Relaxed structures: InGaAlP3

Biaxial strain was applied to InGaAlP3 in the (11-20) plane. Positive strain is tensile. Indices refer to the conventional cell of the ordered crystal (P3m1). The atoms and the rest of the lattice relaxed, so that the only stress is the imposed one.

InGaAlP3 (P3m1), relaxed in PBEsol (VASP):
{"group": "P3m1", "cell": {"a": 3.954, "c": 19.413}, "sites": [["Al", "1a", 0, 0, 0.0005], ["Al", "1b", "1/3", "2/3", 0.6601], ["Ga", "1a", 0, 0, 0.4997], ["Ga", "1c", "2/3", "1/3", 0.3402], ["In", "1b", "1/3", "2/3", 0.1693], ["In", "1c", "2/3", "1/3", 0.8289], ["P", "1a", 0, 0, 0.3782], ["P", "1a", 0, 0, 0.8793], ["P", "1b", "1/3", "2/3", 0.0383], ["P", "1b", "1/3", "2/3", 0.5382], ["P", "1c", "2/3", "1/3", 0.2194], ["P", "1c", "2/3", "1/3", 0.698]]}

InGaAlP3 (P3m1), +0.75% biaxial strain in the (11-20) plane, relaxed in PBEsol (VASP):
{"group": "Cm", "cell": {"a": 6.9, "b": 3.935, "c": 19.558, "beta": 90.0}, "sites": [["Al", "2a", 0.1666, 0.5, 0.3401], ["Al", "2a", 0.4997, 0.5, 0.9997], ["Ga", "2a", 0.3327, 0, 0.66], ["Ga", "2a", 0.4997, 0.5, 0.5005], ["In", "2a", 0.1654, 0.5, 0.8308], ["In", "2a", 0.3323, 0, 0.1712], ["P", "2a", 0.0003, 0, 0.6216], ["P", "2a", 0.0006, 0, 0.1206], ["P", "2a", 0.1673, 0.5, 0.4617], ["P", "2a", 0.1674, 0.5, 0.9615], ["P", "2a", 0.3337, 0, 0.7805], ["P", "2a", 0.3343, 0, 0.3018]]}

InGaAlP3 (P3m1), +1.5% biaxial strain in the (11-20) plane, relaxed in PBEsol (VASP):
{"group": "Cm", "cell": {"a": 6.951, "b": 3.918, "c": 19.704, "beta": 90.0}, "sites": [["Al", "2a", 0.1665, 0.5, 0.3402], ["Al", "2a", 0.4994, 0.5, 0.9999], ["Ga", "2a", 0.3323, 0, 0.6603], ["Ga", "2a", 0.4995, 0.5, 0.5007], ["In", "2a", 0.1643, 0.5, 0.8309], ["In", "2a", 0.3312, 0, 0.1712], ["P", "2a", 0.0007, 0, 0.6215], ["P", "2a", 0.001, 0, 0.1205], ["P", "2a", 0.1678, 0.5, 0.4615], ["P", "2a", 0.1681, 0.5, 0.9613], ["P", "2a", 0.3341, 0, 0.7805], ["P", "2a", 0.3351, 0, 0.3015]]}

InGaAlP3 (P3m1), +2.25% biaxial strain in the (11-20) plane, relaxed in PBEsol (VASP):
{"group": "Cm", "cell": {"a": 7.003, "b": 3.902, "c": 19.85, "beta": 90.0}, "sites": [["Al", "2a", 0.1662, 0.5, 0.3403], ["Al", "2a", 0.4991, 0.5, 0.0001], ["Ga", "2a", 0.3321, 0, 0.6604], ["Ga", "2a", 0.4993, 0.5, 0.5009], ["In", "2a", 0.1634, 0.5, 0.8309], ["In", "2a", 0.3303, 0, 0.1712], ["P", "2a", 0.001, 0, 0.6214], ["P", "2a", 0.0015, 0, 0.1204], ["P", "2a", 0.1682, 0.5, 0.4614], ["P", "2a", 0.1686, 0.5, 0.9612], ["P", "2a", 0.3346, 0, 0.7804], ["P", "2a", 0.3357, 0, 0.3014]]}

InGaAlP3 (P3m1), +2.25% biaxial strain in the (11-20) plane, other dimensions held, relaxed in PBEsol (VASP):
{"group": "Cm", "cell": {"a": 7.003, "b": 3.954, "c": 19.85, "beta": 90.0}, "sites": [["Al", "2a", 0.1664, 0.5, 0.3401], ["Al", "2a", 0.4995, 0.5, 0], ["Ga", "2a", 0.3327, 0, 0.6604], ["Ga", "2a", 0.4997, 0.5, 0.5007], ["In", "2a", 0.1647, 0.5, 0.8307], ["In", "2a", 0.3313, 0, 0.1709], ["P", "2a", 0.0007, 0, 0.6216], ["P", "2a", 0.0008, 0, 0.1206], ["P", "2a", 0.1676, 0.5, 0.4614], ["P", "2a", 0.1678, 0.5, 0.9614], ["P", "2a", 0.3341, 0, 0.7807], ["P", "2a", 0.3347, 0, 0.3014]]}
